Relaxed structures: Rh2Al3

In Rh2Al3, every Rh atom was replaced by Ni or Pd. Each began in the structure of Rh2Al3, and the atoms and the lattice relaxed within its symmetry.

Rh2Al3 (P-3m1), relaxed in TM (VASP):
{"group": "P-3m1", "cell": {"a": 4.152, "c": 5.09}, "sites": [["Al", "1a", 0, 0, 0], ["Al", "2d", "1/3", "2/3", 0.6449], ["Rh", "2d", "1/3", "2/3", 0.155]]}

Rh2Al3 (P-3m1), relaxed in AM05 (SIESTA):
{"group": "P-3m1", "cell": {"a": 4.159, "c": 5.1}, "sites": [["Al", "1a", 0, 0, 0], ["Al", "2d", "1/3", "2/3", 0.6454], ["Rh", "2d", "1/3", "2/3", 0.1548]]}

Ni2Al3 (P-3m1), relaxed in TM (VASP):
{"group": "P-3m1", "cell": {"a": 3.992, "c": 4.853}, "sites": [["Al", "1a", 0, 0, 0], ["Al", "2d", "1/3", "2/3", 0.647], ["Ni", "2d", "1/3", "2/3", 0.1445]]}

Pd2Al3 (P-3m1), relaxed in r2SCAN (our DFT code):
{"group": "P-3m1", "cell": {"a": 4.219, "c": 5.158}, "sites": [["Al", "1a", 0, 0, 0], ["Al", "2d", "1/3", "2/3", 0.6458], ["Pd", "2d", "1/3", "2/3", 0.1568]]}

Pd2Al3 (P-3m1), relaxed in TM (VASP):
{"group": "P-3m1", "cell": {"a": 4.204, "c": 5.15}, "sites": [["Al", "1a", 0, 0, 0], ["Al", "2d", "1/3", "2/3", 0.6441], ["Pd", "2d", "1/3", "2/3", 0.1541]]}

Pd2Al3 (P-3m1), relaxed in HSE06 (our DFT code):
{"group": "P-3m1", "cell": {"a": 4.214, "c": 5.164}, "sites": [["Al", "1a", 0, 0, 0], ["Al", "2d", "1/3", "2/3", 0.645], ["Pd", "2d", "1/3", "2/3", 0.1555]]}

Ni2Al3 (P-3m1), held on the lattice of Rh2Al3, relaxed in r2SCAN (our DFT code):
{"group": "P-3m1", "cell": {"a": 4.159, "c": 5.096}, "sites": [["Al", "1a", 0, 0, 0], ["Al", "2d", "1/3", "2/3", 0.652], ["Ni", "2d", "1/3", "2/3", 0.1441]]}

Ni2Al3 (P-3m1), held on the lattice of Rh2Al3, relaxed in PBEsol (our DFT code):
{"group": "P-3m1", "cell": {"a": 4.153, "c": 5.084}, "sites": [["Al", "1a", 0, 0, 0], ["Al", "2d", "1/3", "2/3", 0.6512], ["Ni", "2d", "1/3", "2/3", 0.1435]]}

Ni2Al3 (P-3m1), held on the lattice of Rh2Al3, relaxed in TM (VASP):
{"group": "P-3m1", "cell": {"a": 4.152, "c": 5.09}, "sites": [["Al", "1a", 0, 0, 0], ["Al", "2d", "1/3", "2/3", 0.6503], ["Ni", "2d", "1/3", "2/3", 0.1418]]}

Ni2Al3 (P-3m1), held on the lattice of Rh2Al3, relaxed in HSE06 (our DFT code):
{"group": "P-3m1", "cell": {"a": 4.146, "c": 5.093}, "sites": [["Al", "1a", 0, 0, 0], ["Al", "2d", "1/3", "2/3", 0.6522], ["Ni", "2d", "1/3", "2/3", 0.1436]]}

Ni2Al3 (P-3m1), held on the lattice of Rh2Al3, relaxed in AM05 (SIESTA):
{"group": "P-3m1", "cell": {"a": 4.159, "c": 5.099}, "sites": [["Al", "1a", 0, 0, 0], ["Al", "2d", "1/3", "2/3", 0.6512], ["Ni", "2d", "1/3", "2/3", 0.1434]]}
